Relaxed structures: Na4TiP2O9

In Na4TiP2O9, one Na atom in 8 (site 1 of 3) was replaced by Mg or Cd. All runs used one cell of 32 atoms, in which the atoms and the lattice relaxed.

Mg substituting for Na (site 1 of 3) in Na4TiP2O9 (Cmme), 1 in 8, spin-polarized, relaxed in PBEsol:
{"group": "C2/m", "cell": {"a": 7.039, "b": 15.532, "c": 7.461, "beta": 93.78}, "sites": [["Mg", "2a", 0, 0, 0], ["Na", "2b", 0, 0.5, 0], ["Na", "4h", 0, 0.2564, 0.5], ["Na", "8j", 0.237, 0.3669, 0.2409], ["O", "4i", 0.2431, 0.5, 0.4042], ["O", "8j", 0.0534, 0.0912, 0.3192], ["O", "8j", 0.0765, 0.405, 0.6802], ["O", "8j", 0.2141, 0.0943, 0.0366], ["O", "8j", 0.2287, 0.2265, 0.2648], ["P", "8j", 0.2308, 0.1297, 0.2321], ["Ti", "2c", 0, 0, 0.5], ["Ti", "2d", 0, 0.5, 0.5]]}

Cd substituting for Na (site 1 of 3) in Na4TiP2O9 (Cmme), 1 in 8, spin-polarized, relaxed in PBEsol:
{"group": "C2/m", "cell": {"a": 7.052, "b": 15.589, "c": 7.548, "beta": 92.0}, "sites": [["Cd", "2b", 0, 0.5, 0], ["Na", "2a", 0, 0, 0], ["Na", "4h", 0, 0.246, 0.5], ["Na", "8j", 0.2418, 0.1334, 0.2422], ["O", "4i", 0.2466, 0, 0.4073], ["O", "8j", 0.059, 0.4091, 0.319], ["O", "8j", 0.0717, 0.0933, 0.6774], ["O", "8j", 0.2346, 0.3979, 0.0406], ["O", "8j", 0.2391, 0.2733, 0.2791], ["P", "8j", 0.2406, 0.3691, 0.238], ["Ti", "2c", 0, 0, 0.5], ["Ti", "2d", 0, 0.5, 0.5]]}
